Crystal record: CuAuClI (Pmm2)

This crystal was modelled from AgAuClI (Pmm2; itself made from AgI by substitution) by replacing Ag by Cu.

How was it computed?
Structure relaxed by PBE+D3(BJ) in the program VASP. Also run on that structure: r2SCAN+rVV10 (VASP).

Computing times, on virtual CPUs of a shared server
Method | k-points | One run
PBE+D3(BJ) (VASP) | 8×7×5 | 2.2 min on 1 CPU
r2SCAN+rVV10 (VASP) | 8×7×5 | 8.6 min on 2 CPUs
One run is the wall time to compute the 4-atom cell from scratch, at fixed geometry with those k-points, plus any analysis of its bands, orbitals and charges, which differs between methods.

A machine-learned potential finds that this structure, once disturbed, distorts and gains at least 134 meV per atom. Spin-orbit coupling is left out of the properties listed below, though the crystal holds I. The formation energy's elemental references include the I2 molecule.

Where are the atoms?
{"space_group": "Pmm2 (No. 25)", "abc_angstrom": [3.941, 3.978, 6.02], "angles": [90, 90, 90], "sites": [["Cl", "1b", 0, 0.5, 0.6999], ["Cu", "1a", 0, 0, 0.0014], ["I", "1c", 0.5, 0, 0.3107], ["Au", "1d", 0.5, 0.5, 0.9879]]}

What does the calculation predict?
Method | Band gap (eV) | Formation energy (eV/atom) | Volume per atom (Å³)
PBE+D3(BJ) | 0.20 | −0.105 | 23.59
r2SCAN+rVV10 | 0.44 | n/a | n/a

The PBE+D3(BJ) gap is so narrow that the bands may be crossed or inverted. The machine-learned potential SevenNet-l3i5+D3(BJ) has no result, as it relaxes the crystal to another structure.